Computed properties of CrNi3S4 (P-43m)

This crystal was derived from MnNi3S4 (P-43m) by replacing Mn by Cr.

Method
Structure relaxed by r2SCAN in the program VASP. Also run on that structure: PBEsol+SOC (VASP). Relaxed separately: PBEsol (VASP).

Computing times, on virtual CPUs of a shared Intel Xeon server
Method | k-points | One run
r2SCAN (VASP) | 8×8×8 | not given
PBEsol (VASP) | 8×8×8 | not given
PBEsol+SOC (VASP) | 8×8×8 | not given
PBEsol+DMFT (w2dynamics) | 10×10×10 | 8.8 min on 8 CPUs
One run is the wall time to compute the 8-atom cell from scratch, at fixed geometry with those k-points, plus any analysis of its bands, orbitals and charges, which differs between methods. DMFT's k-points and times are for primitive cells, which can have fewer atoms, and one run covers its bands and all the iterations of its loop.

r2SCAN tends to overstate a metal's moments. The formation energy's elemental references include the S8 molecule. The density of states is a broadened average over interpolated bands, and can be 20% or more from the value at the Fermi level itself. The spins were started parallel, and another order may lie lower.

Structure
The crystal is cubic (P-43m). Its primitive cell in POSCAR format:
CrNi3S4
1.0
5.1736 0 0
0 5.1736 0
0 0 5.1736
S Cr Ni
4 1 3
Direct
0.2592 0.2592 0.2592
0.2592 0.7408 0.7408
0.7408 0.7408 0.2592
0.7408 0.2592 0.7408
0.5 0.5 0.5
0 0.5 0.5
0.5 0 0.5
0.5 0.5 0

Stability
At 0 K, PBEsol finds no imaginary vibration at the zone centre.

Properties
Property | Method and value
Formation energy (eV/atom) | r2SCAN gives −0.589, PBEsol gives −0.591
Spin moment per atom (μB) | r2SCAN gives 0.22, PBEsol gives 0.07, PBEsol+SOC gives 0.08
Volume per atom (Å³) | r2SCAN gives 17.31, PBEsol gives 16.83
Bulk modulus (GPa) | r2SCAN gives 60, PBEsol gives 64
Density of states at E_F (states/eV per atom) | r2SCAN gives 0.63, PBEsol gives 1.06, PBEsol+SOC gives 1.05
Shear modulus (GPa) | r2SCAN gives 25, PBEsol gives 10

It has no band gap in r2SCAN, and the states at the Fermi level are mainly Ni d. The hybrid HSE06 in the program VASP has no result, as it failed a test of convergence. Dynamical mean-field theory (PBEsol+DMFT in w2dynamics; U = 4.5 eV and J = 0.7 eV on Cr d; U = 8.5 eV and J = 0.93 eV on Ni d; a static U of 3 eV on S p) describes the paramagnet at 600 K. Such results depend on U and J, and some true Mott insulators stay metals. The paramagnet is a Fermi liquid. It has a mass enhancement of 1.5 and no large unscreened d moment.